Relaxed structures: SiO2

In SiO2, one Si atom in 8 (site 2 of 2) was replaced by Se or Bi. All runs used one cell of 24 atoms, in which the atoms and the lattice relaxed.

SiO2 (C2/c), relaxed in HSE12s:
{"group": "C2/c", "cell": {"a": 7.157, "b": 12.367, "c": 7.143, "beta": 119.88}, "sites": [["O", "4c", 0.25, 0.25, 0], ["O", "4e", 0, 0.3696, 0.25], ["O", "8f", 0.0763, 0.1292, 0.5544], ["O", "8f", 0.2179, 0.4617, 0.9812], ["O", "8f", 0.2298, 0.3553, 0.6715], ["Si", "8f", 0.1814, 0.1423, 0.073], ["Si", "8f", 0.2167, 0.4085, 0.4608]]}

Se substituting for Si (site 2 of 2) in SiO2 (C2/c), 1 in 8, relaxed in r2SCAN:
24
Lattice="3.5441 0.0093 -6.0407 -7.5376 0.0498 -0.1937 -3.8121 6.1535 -0.1309" pbc="T T T"
Si -6.004 5.117 -6.07
O -0.001 4.587 -6.032
Si -2.976 1.818 -5.857
O 0.916 1.766 -5.043
O -5.607 4.865 -4.542
O -3.151 1.816 -4.244
Se -3.904 4.88 -3.793
Si 0.78 1.721 -3.435
O -2.151 4.58 -3.175
O -0.188 0.406 -3.091
O -7.523 3.073 -3.096
Si -3.749 1.184 -2.871
O -5.329 1.587 -2.897
O -7.425 5.743 -2.916
Si -8.301 4.413 -2.628
O -4.631 4.204 -2.376
O -2.864 1.763 -1.619
O -8.561 4.311 -1.024
Si -4.931 4.427 -0.773
O -7.952 1.675 -0.561
O -5.844 5.731 -0.494
Si -1.978 1.202 -0.373
O -5.76 3.152 -0.266
O -5.616 0.539 -0.243

Se substituting for Si (site 2 of 2) in SiO2 (C2/c), 1 in 8, relaxed in PBEsol:
24
Lattice="3.5641 0.0008 -6.0417 -7.5884 0.0496 -0.1985 -3.8379 6.1692 -0.1248" pbc="T T T"
Si -6.068 5.114 -6.059
O -0.029 4.597 -5.981
Si -3.013 1.816 -5.856
O 0.935 1.763 -5.035
O -5.637 4.822 -4.538
O -3.204 1.847 -4.239
Se -3.915 4.894 -3.798
Si 0.791 1.719 -3.421
O -2.117 4.588 -3.293
O -0.197 0.412 -3.076
O -7.557 3.082 -3.089
Si -3.784 1.191 -2.861
O -5.374 1.577 -2.864
O -7.456 5.758 -2.914
Si -8.358 4.429 -2.656
O -4.61 4.193 -2.359
O -2.888 1.777 -1.613
O -8.68 4.318 -1.059
Si -4.964 4.439 -0.762
O -8.006 1.677 -0.581
O -5.897 5.742 -0.499
Si -1.987 1.203 -0.374
O -5.814 3.162 -0.271
O -5.66 0.539 -0.217

Se substituting for Si (site 2 of 2) in SiO2 (C2/c), 1 in 8, relaxed in HSE12s:
24
Lattice="3.5517 0.0281 -6.0406 -7.5064 0.0497 -0.166 -3.7958 6.1426 -0.1357" pbc="T T T"
O 0.076 4.543 -6.08
Si -5.931 5.15 -6.067
Si -2.95 1.849 -5.842
O 0.897 1.754 -5.046
O -5.533 4.978 -4.539
O -3.104 1.804 -4.237
Se -3.879 4.878 -3.755
Si 0.784 1.729 -3.445
O -0.119 0.389 -3.084
O -7.505 3.065 -3.081
O -2.213 4.525 -3.016
O -7.448 5.725 -2.97
Si -3.727 1.172 -2.885
O -5.283 1.625 -2.917
Si -8.273 4.4 -2.586
O -4.662 4.245 -2.379
O -2.853 1.701 -1.617
O -8.437 4.361 -0.975
Si -4.885 4.407 -0.767
O -7.947 1.726 -0.508
O -5.756 5.72 -0.457
Si -1.973 1.19 -0.359
O -5.649 0.548 -0.273
O -5.717 3.146 -0.245

Bi substituting for Si (site 2 of 2) in SiO2 (C2/c), 1 in 8, spin-polarized, relaxed in r2SCAN:
24
Lattice="3.4531 0.1412 -6.3269 -7.1964 -0.1292 -0.1055 -3.4891 6.2083 -0.1305" pbc="T T T"
Si -5.476 5.065 -6.479
O -1.949 3.08 -6.36
O 0.211 4.684 -6.127
O -1.855 0.44 -5.98
Si -2.736 1.804 -5.782
O -4.531 4.188 -5.5
O 0.853 1.629 -5.127
O -2.922 2.047 -4.173
O -1.764 4.883 -4.084
Bi -3.82 5.112 -3.741
Si 0.745 1.901 -3.528
O -6.887 3.287 -3.333
O -6.689 5.843 -3.271
Si -7.766 4.613 -3.12
O -0.404 0.92 -2.934
Si -3.464 1.236 -2.87
O -5.073 1.42 -2.851
O -4.259 3.927 -2.115
O -8.45 4.659 -1.659
O -2.756 1.633 -1.462
Si -4.634 4.249 -0.57
O -5.524 5.61 -0.469
Si -1.927 1.019 -0.197
O -7.585 1.401 -0.238

Bi substituting for Si (site 2 of 2) in SiO2 (C2/c), 1 in 8, spin-polarized, relaxed in PBEsol:
24
Lattice="3.4693 0.1734 -6.3486 -7.2107 -0.1378 -0.0947 -3.4882 6.2217 -0.1528" pbc="T T T"
Si -5.46 5.12 -6.505
O -1.932 3.119 -6.355
O 0.24 4.731 -6.145
O -1.84 0.484 -5.978
Si -2.738 1.842 -5.793
O -4.485 4.249 -5.541
O 0.883 1.679 -5.158
O -2.959 2.085 -4.181
O -1.747 4.913 -4.14
Bi -3.807 5.104 -3.734
Si 0.744 1.907 -3.552
O -6.892 3.293 -3.327
O -6.675 5.859 -3.303
Si -7.77 4.633 -3.143
O -0.436 0.929 -2.998
Si -3.479 1.244 -2.877
O -5.1 1.391 -2.84
O -4.271 3.884 -2.113
O -8.484 4.691 -1.686
O -2.761 1.644 -1.469
Si -4.629 4.254 -0.564
O -5.521 5.622 -0.5
O -7.587 1.405 -0.266
Si -1.92 1.024 -0.209

Bi substituting for Si (site 2 of 2) in SiO2 (C2/c), 1 in 8, spin-polarized, relaxed in HSE06:
24
Lattice="3.493 0.1138 -6.3392 -7.2568 -0.1141 -0.0934 -3.532 6.2366 -0.1047" pbc="T T T"
Si -5.536 5.078 -6.454
O -1.979 3.092 -6.357
O 0.215 4.666 -6.133
O -1.901 0.437 -6.04
Si -2.762 1.803 -5.798
O -4.603 4.239 -5.434
O 0.863 1.628 -5.144
O -2.921 2.002 -4.183
O -1.789 4.848 -4.027
Bi -3.822 5.138 -3.711
Si 0.772 1.902 -3.544
O -6.958 3.286 -3.31
O -6.785 5.849 -3.228
Si -7.839 4.605 -3.067
O -0.348 0.896 -2.939
Si -3.491 1.215 -2.88
O -5.09 1.455 -2.88
O -4.331 3.991 -2.098
O -8.507 4.652 -1.6
O -2.772 1.616 -1.476
Si -4.684 4.285 -0.546
O -5.554 5.654 -0.405
Si -1.941 1.038 -0.194
O -7.67 1.46 -0.217

Bi substituting for Si (site 2 of 2) in SiO2 (C2/c), 1 in 8, spin-polarized, relaxed in HSE12s:
24
Lattice="3.4604 0.1039 -6.3035 -7.2102 -0.1173 -0.1048 -3.5062 6.1989 -0.099" pbc="T T T"
Si -5.51 5.02 -6.426
O -1.973 3.051 -6.348
O 0.2 4.62 -6.098
O -1.897 0.407 -6.006
Si -2.747 1.773 -5.771
O -4.587 4.174 -5.41
O 0.836 1.587 -5.105
O -2.883 1.983 -4.165
O -1.804 4.829 -3.989
Bi -3.823 5.125 -3.714
Si 0.763 1.893 -3.515
O -6.922 3.268 -3.319
O -6.752 5.816 -3.216
Si -7.799 4.577 -3.064
O -0.331 0.887 -2.884
Si -3.464 1.214 -2.867
O -5.051 1.467 -2.877
O -4.279 3.991 -2.101
O -8.443 4.614 -1.596
O -2.754 1.603 -1.465
Si -4.652 4.253 -0.558
O -5.522 5.611 -0.406
Si -1.933 1.023 -0.188
O -7.623 1.434 -0.203
